Relaxed structures: BaScLiSSe2

In BaScLiSSe2, every Sc atom was replaced by Y or Bi. Each began in the structure of BaScLiSSe2, and the atoms and the lattice relaxed within its symmetry.

BaScLiSSe2 (Cmcm), relaxed in r2SCAN (VASP):
{"group": "Cmcm", "cell": {"a": 4.091, "b": 13.759, "c": 10.026}, "sites": [["Ba", "4c", 0, 0.2616, 0.75], ["Li", "4c", 0, 0.4733, 0.25], ["S", "4c", 0, 0.0592, 0.25], ["Sc", "4a", 0, 0, 0], ["Se", "8f", 0, 0.3702, 0.0505]]}

BaScLiSSe2 (Cmcm), relaxed in PBEsol (GPAW):
{"group": "Cmcm", "cell": {"a": 4.062, "b": 13.557, "c": 9.902}, "sites": [["Ba", "4c", 0, 0.2598, 0.75], ["Li", "4c", 0, 0.475, 0.25], ["S", "4c", 0, 0.0613, 0.25], ["Sc", "4a", 0, 0, 0], ["Se", "8f", 0, 0.3692, 0.0491]]}

BaYLiSSe2 (Cmcm), relaxed in PBEsol (GPAW):
{"group": "Cmcm", "cell": {"a": 4.177, "b": 13.673, "c": 10.285}, "sites": [["Ba", "4c", 0, 0.2617, 0.75], ["Li", "4c", 0, 0.4733, 0.25], ["S", "4c", 0, 0.0638, 0.25], ["Se", "8f", 0, 0.3637, 0.056], ["Y", "4a", 0, 0, 0]]}

BaBiLiSSe2 (Cmcm), relaxed in PBEsol (GPAW):
{"group": "Cmcm", "cell": {"a": 4.242, "b": 13.755, "c": 10.513}, "sites": [["Ba", "4c", 0, 0.2614, 0.75], ["Bi", "4a", 0, 0, 0], ["Li", "4c", 0, 0.4719, 0.25], ["S", "4c", 0, 0.0675, 0.25], ["Se", "8f", 0, 0.358, 0.0558]]}

BaYLiSSe2 (Cmcm), held on the lattice of BaScLiSSe2, relaxed in r2SCAN (VASP):
{"group": "Cmcm", "cell": {"a": 4.09, "b": 13.759, "c": 10.028}, "sites": [["Ba", "4c", 0, 0.2623, 0.75], ["Li", "4c", 0, 0.4725, 0.25], ["S", "4c", 0, 0.0644, 0.25], ["Se", "8f", 0, 0.3632, 0.0569], ["Y", "4a", 0, 0, 0]]}

BaYLiSSe2 (Cmcm), held on the lattice of BaScLiSSe2, relaxed in PBEsol (GPAW):
{"group": "Cmcm", "cell": {"a": 4.062, "b": 13.557, "c": 9.902}, "sites": [["Ba", "4c", 0, 0.2612, 0.75], ["Li", "4c", 0, 0.4741, 0.25], ["S", "4c", 0, 0.0666, 0.25], ["Se", "8f", 0, 0.362, 0.0555], ["Y", "4a", 0, 0, 0]]}
